Tetragonal Sn2TeO5 from first principles

This crystal was modelled from Sn2SO5 (P-421c) by replacing S by Te.

The geometry is from HSE06 (our DFT code, 420 eV cutoff) under symmetry constraints. Values from r2SCAN (our DFT code) and the machine-learned potential SevenNet-0 follow a separate relaxation.

Computing times, on virtual CPUs of a shared AMD EPYC server
Method | k-points | One run
HSE06 (our DFT code) | 2×2×3 | 2.3 min on 12 CPUs
r2SCAN (our DFT code) | 2×2×3 | 92 s on 6 CPUs
MS-B86bl (VASP) | 2×2×3 | not given
LAK (VASP) | 2×2×3 | not given
HISS (our DFT code) | 1×1×1 | 39 s on 6 CPUs
SevenNet-0 | n/a | under 1 s on 1 CPU
One run is the wall time to compute the 64-atom cell from scratch, at fixed geometry with those k-points, plus any analysis of its bands, orbitals and charges, which differs between methods.

An atom moved by 1.0 Å as the cell relaxed, so its bonds may not be those that it was built with. The cell's proportions changed by 25% as it relaxed. Spin-orbit coupling is left out of the properties listed below, though the crystal holds Te.

data_Sn2TeO5
_symmetry_space_group_name_H-M 'P-421c'
_symmetry_Int_Tables_number 114
_cell_length_a 10.495
_cell_length_b 10.495
_cell_length_c 10.6
_cell_angle_alpha 90
_cell_angle_beta 90
_cell_angle_gamma 90
loop_
_atom_site_label
_atom_site_fract_x
_atom_site_fract_y
_atom_site_fract_z
O1 0.3012 0.313 0.1863
O2 0.1531 0.0176 0.4322
O3 0.1172 0.3024 0.4137
O4 0.1539 0.6838 0.0154
O5 0.8513 0.0386 0.0873
Te1 0.327 0.3267 0.0149
Sn1 0.6916 0.0445 0.2043
Sn2 0.02 0.8096 0.1045

Property | Method and value
Band gap (eV) | HSE06 gives 1.97, r2SCAN gives 1.21
Formation energy (eV/atom) | HSE06 gives −0.962, r2SCAN gives −1.096, SevenNet-0 gives −1.119
Volume per atom (Å³) | HSE06 gives 18.24, r2SCAN gives 17.46, SevenNet-0 gives 17.92
Bulk modulus (GPa) | SevenNet-0 gives 14
Harmonic-mean electron mass (m_e) | r2SCAN gives 2.520
Harmonic-mean hole mass (m_e) | r2SCAN gives 3.54

In HSE06 the gap is direct. LAK in the program VASP disagrees on the harmonic-mean hole mass, giving 4.45 m_e.

At 0 K, PBEsol in our DFT code finds no imaginary vibration at the zone centre.